Relaxed structures: CuGaO2

The amount of F in CuGaO2 was varied, by putting it in place of one O atom in cells of 32 and 8 atoms. In each cell the atoms and the lattice relaxed.

F substituting for O in CuGaO2 (P63/mmc), 6.25% F, relaxed in PBEsol (VASP):
{"group": "P3m1", "cell": {"a": 5.98, "c": 11.552}, "sites": [["Cu", "1a", 0, 0, 0.2395], ["Cu", "1c", "2/3", "1/3", 0.7556], ["Cu", "3d", 0.1674, 0.3347, 0.7499], ["Cu", "3d", 0.5036, 0.0071, 0.2496], ["F", "1a", 0, 0, 0.4037], ["Ga", "1b", "1/3", "2/3", 0.0004], ["Ga", "1b", "1/3", "2/3", 0.4946], ["Ga", "3d", 0.3339, 0.1669, 0.9986], ["Ga", "3d", 0.3453, 0.1727, 0.5085], ["O", "1a", 0, 0, 0.0822], ["O", "1c", "2/3", "1/3", 0.5961], ["O", "1c", "2/3", "1/3", 0.9137], ["O", "3d", 0.1646, 0.3292, 0.5866], ["O", "3d", 0.1675, 0.335, 0.9107], ["O", "3d", 0.5001, 0.0003, 0.0882], ["O", "3d", 0.5027, 0.0053, 0.4126]]}

F substituting for O in CuGaO2 (P63/mmc), 25% F, spin-polarized, relaxed in PBEsol (VASP):
8
Lattice="3.002 0 0 -1.501 2.5998 0 0 0 12.1054" pbc="T T T"
O 0 1.733 0.966
Cu 0 1.733 2.815
F 0 1.733 4.671
Ga 0 0 6.339
O 1.501 0.867 7.342
Cu 1.501 0.867 9.209
O 1.501 0.867 11.063
Ga 0 0 12.069
